Monoclinic Ta2Nb5V5 from first principles

Ta2Nb5V5 was derived from TaV5 (P-3m1) by making a 1 + 1 superlattice of V and Nb (11-20) planes ({110} on the underlying cubic axes).

How was it computed?
VASP relaxed the cell in r2SCAN, with PBE PAW potentials (V_sv, Nb_sv, Ta_pv), a 500 eV cutoff, Gaussian smearing of 0.1 eV. A copy was also relaxed with PBEsol (GPAW), the machine-learned potential PET-OMat-S and SOGGA (VASP).

Computing times, on virtual CPUs of a shared Intel Xeon server
Method | k-points | One run
r2SCAN (VASP) | 7×6×4 | not given
r2SCAN (GPAW) | 7×6×4 | 6.8 min on 8 CPUs
PBEsol (GPAW) | 7×6×4 | 3 min on 8 CPUs
SOGGA (VASP) | 7×6×4 | not given
revTPSS (VASP) | 7×6×4 | not given
PET-OMat-S | n/a | under 1 s on 1 CPU
One run is the wall time to compute the 12-atom cell from scratch, at fixed geometry with those k-points, plus any analysis of its bands, orbitals and charges, which differs between methods.

SOGGA is a GGA for solids, which keeps the gradient expansion to second order. The density of states is a broadened average over interpolated bands, and can be 20% or more from the value at the Fermi level itself.

Where are the atoms?
The crystal is monoclinic, P2/m (No. 10), with a = 5.595 Å, b = 4.397 Å, c = 7.886 Å, β = 90.7°. Its sites are Nb 1d (1/2, 0, 0), 2m (0.173, 0, 0.672), 2m (0.332, 0, 0.331); V 1h (1/2, 1/2, 1/2), 2n (0.176, 1/2, 0.160), 2n (0.676, 1/2, 0.162); Ta 1a (0, 0, 0), 1f (0, 1/2, 1/2).

What does the calculation predict?
Property | Method and value
Formation energy (eV/atom) | r2SCAN gives 0.079, PBEsol gives 0.072, PET-OMat-S gives 0.082, SOGGA gives 0.076
Volume per atom (Å³) | r2SCAN gives 16.17, PBEsol gives 15.77, PET-OMat-S gives 16.46, SOGGA gives 15.66
Bulk modulus (GPa) | PET-OMat-S gives 166
Density of states within 0.4 eV of E_F (states/eV per atom) | r2SCAN gives 1.46, PBEsol gives 1.49, SOGGA gives 1.47

It has no band gap in r2SCAN, and the states at the Fermi level are mainly V d and Nb d.

What is known of its stability?
At 0 K, PET-OMat-S finds no imaginary vibration in a supercell of 48 atoms. In r2SCAN it is unstable against its elements.